Magnetic moments of ReMn3Ru2Si3 (Amm2)

The starting structure is that of TiRuSi (Ima2), with Ti replaced by Mn, and the Ru on one of its sites replaced by Re.

VASP relaxed the atoms and the lattice in PBE, with PBE PAW potentials (Si, Mn_pv, Ru_pv, Re), a 520 eV cutoff, Gaussian smearing of 0.1 eV and 6×6×6 k-points along the computed cell's own vectors. The spins are collinear and spin–orbit coupling is left out, so no moment has an orbital part. An atom's moment is the part within a sphere round it, so the atoms' moments needn't add up to the cell's. In a test, such moments on V to Ni lay typically 0.2 to 0.4 μB from measured ordered moments. In a test, a search of spin orders like the one below ended with antiparallel spins for three in four known antiferromagnets, and with parallel ones for seven in eight ferromagnets.

Computing times, on virtual CPUs of a shared server
Method | k-points | Work | Runs | Total CPU time
PBE (VASP) | 6×6×6 | 1 cell of 18 atoms, relaxed | 5 | 7.1 h
A total includes any relaxation, mostly from another method's geometry, and further runs for band edges, spin states, other properties or references, whose cells and meshes can differ.

The PBE formation energy is against the pure elements, each relaxed by the same method, and has no fitted corrections. In a test on known compounds, such values lay typically 0.05 eV per atom from measured enthalpies, and over 0.18 in one case of ten. It doesn't show whether the crystal is stable against other compounds.

The crystal is orthorhombic, Amm2 (No. 38), with a = 3.117 Å, b = 11.656 Å, c = 6.693 Å. These and the sites are of the conventional cell, and the computed one has 18 atoms.

Element | Site | Position | Spin moment in PBE (μB)
Si | 2b | 1/2, 0, 0.0107 | −0.01
Si | 4d | 0, 0.1687, 0.4917 | −0.08
Mn | 2b | 1/2, 0, 0.4019 | 3.18
Mn | 4e | 1/2, 0.3067, 0.2925 | 3.25
Ru | 4d | 0, 0.1357, 0.1302 | 0.43
Re | 2a | 0, 0, 0.7297 | −0.05

Property | Method and value
Net spin moment of the 18-atom cell | PBE gives 21.03 μB
Formation energy | PBE gives −0.329 eV/atom
Volume | PBE gives 13.51 Å³ per atom

In PBE the state given has parallel spins, and no gap or one of under 0.1 eV. Its spins started with sizes of 4 μB on Mn. The crystal was first relaxed from a start with parallel spins, and two other patterns of signs were then tried at that geometry. The first state is the one given. The nearest other had antiparallel spins that don't cancel, with a net moment of 5.88 μB for this cell, and lay 84 meV per atom of Mn above it. An order that wasn't tried may lie lower. The relaxation kept the symmetry of the atoms and their starting spins. Any distortions of under 0.02 Å were then averaged out. The crystal started in the space group Ima2 and ended in Amm2.